Relaxed structures: CoIrF6

One point defect at a time was put into CoIrF6: F vacancy; Co vacancy; Co-on-Ir antisite. The perfect cell has 32 atoms. Its lattice was held, and the atoms relaxed.

CoIrF6 (R-3), spin-polarized, relaxed in r2SCAN:
{"group": "R-3", "cell": {"a": 4.991, "c": 13.62}, "sites": [["Co", "3a", 0, 0, 0], ["F", "18f", 0.0054, 0.6473, 0.2506], ["Ir", "3b", 0, 0, 0.5]]}

A neutral F vacancy in CoIrF6 (R-3), 32-atom cell, spin-polarized, relaxed in r2SCAN:
31
Lattice="0 -5.7628 -4.54 -4.9907 2.8814 -4.54 4.9907 2.8814 -4.54" pbc="T T T"
F -0.855 -1.607 -10.224
F 1.762 -0.077 -10.18
F -0.902 1.535 -10.237
Co 2.482 1.43 -9.095
Co 0.052 -2.778 -8.943
F -1.633 -2.995 -7.98
F 3.347 -3.035 -7.974
F -4.284 -1.4 -7.982
F -1.578 0.073 -7.986
F 0.881 4.399 -7.953
F 0.847 -1.364 -7.873
F 3.381 0.085 -7.942
F 0.89 1.386 -7.943
F -1.77 2.836 -7.874
Ir 0 0.032 -6.806
Ir -2.491 4.298 -6.8
Ir 2.475 4.308 -6.822
F -0.916 -4.426 -5.693
F 1.784 -2.9 -5.706
F -0.898 -1.337 -5.685
F -3.386 -0.087 -5.711
F 4.265 1.392 -5.668
F 1.571 2.965 -5.68
F 1.568 -0.026 -5.61
F -3.348 2.978 -5.642
Co 2.486 -1.442 -4.557
Co 4.978 2.873 -4.548
F -1.784 0.084 -3.503
F 0.886 -1.536 -3.41
F 0.867 1.545 -3.393
Ir -0.007 -2.884 -2.286

A neutral F vacancy in CoIrF6 (R-3), 32-atom cell, spin-polarized, relaxed in PBEsol:
31
Lattice="0 -5.7778 -4.5237 -5.0037 2.8889 -4.5237 5.0037 2.8889 -4.5237" pbc="T T T"
F -0.89 -1.663 -10.182
F 1.797 -0.043 -10.162
F -0.917 1.57 -10.19
Co 2.485 1.438 -9.06
Co 0.081 -2.807 -8.957
F -1.581 -3.049 -7.967
F 3.397 -3.041 -7.927
F -4.323 -1.444 -7.933
F -1.56 0.148 -7.935
F 3.385 0.125 -7.919
F 0.913 1.375 -7.888
F -1.791 2.834 -7.861
F 0.899 4.446 -7.935
F 0.736 -1.443 -7.846
Ir 4.99 -0.003 -6.801
Ir 0.002 0.061 -6.758
Ir -2.493 4.308 -6.777
F -0.912 -4.466 -5.674
F 1.817 -2.896 -5.665
F -0.924 -1.272 -5.656
F -3.414 -0.128 -5.679
F 4.295 1.435 -5.667
F 1.566 2.996 -5.679
F 1.555 -0.053 -5.567
F -3.393 2.988 -5.643
Co 2.491 -1.441 -4.536
Co 4.993 2.881 -4.535
F -1.796 0.048 -3.473
F 0.888 -1.573 -3.41
F 0.909 1.577 -3.389
Ir -2.507 1.433 -2.285

A neutral Co vacancy in CoIrF6 (R-3), 32-atom cell, spin-polarized, relaxed in r2SCAN:
{"group": "R-3", "cell": {"a": 9.981, "c": 13.62}, "sites": [["Co", "9e", 0, 0.5, 0], ["F", "18f", 0.0018, 0.1791, 0.7505], ["F", "18f", 0.0039, 0.6784, 0.7514], ["F", "18f", 0.0084, 0.1627, 0.4153], ["F", "18f", 0.0174, 0.8386, 0.9114], ["Ir", "3b", 0, 0, 0.5], ["Ir", "9d", 0, 0.5, 0.5]]}

A neutral Co vacancy in CoIrF6 (R-3), 32-atom cell, spin-polarized, relaxed in PBEsol:
{"group": "R-3", "cell": {"a": 10.007, "c": 13.571}, "sites": [["Co", "9e", 0, 0.5, 0], ["F", "18f", 0.0018, 0.6803, 0.7515], ["F", "18f", 0.0047, 0.1833, 0.7479], ["F", "18f", 0.0167, 0.1675, 0.4165], ["F", "18f", 0.0188, 0.8417, 0.912], ["Ir", "3b", 0, 0, 0.5], ["Ir", "9d", 0, 0.5, 0.5]]}

A neutral Co-on-Ir antisite in CoIrF6 (R-3), 32-atom cell, spin-polarized, relaxed in r2SCAN:
{"group": "R-3", "cell": {"a": 9.981, "c": 13.62}, "sites": [["Co", "3a", 0, 0, 0], ["Co", "3b", 0, 0, 0.5], ["Co", "9e", 0, 0.5, 0], ["F", "18f", 0.0002, 0.1768, 0.7525], ["F", "18f", 0.0079, 0.6586, 0.4132], ["F", "18f", 0.0122, 0.8421, 0.9171], ["F", "18f", 0.031, 0.1747, 0.4171], ["Ir", "9d", 0, 0.5, 0.5]]}

A neutral Co-on-Ir antisite in CoIrF6 (R-3), 32-atom cell, spin-polarized, relaxed in PBEsol:
{"group": "R-3", "cell": {"a": 10.007, "c": 13.571}, "sites": [["Co", "3a", 0, 0, 0], ["Co", "3b", 0, 0, 0.5], ["Co", "9e", 0, 0.5, 0], ["F", "18f", 0.0011, 0.1802, 0.7518], ["F", "18f", 0.008, 0.684, 0.7459], ["F", "18f", 0.0141, 0.8472, 0.9161], ["F", "18f", 0.0318, 0.172, 0.4169], ["Ir", "9d", 0, 0.5, 0.5]]}
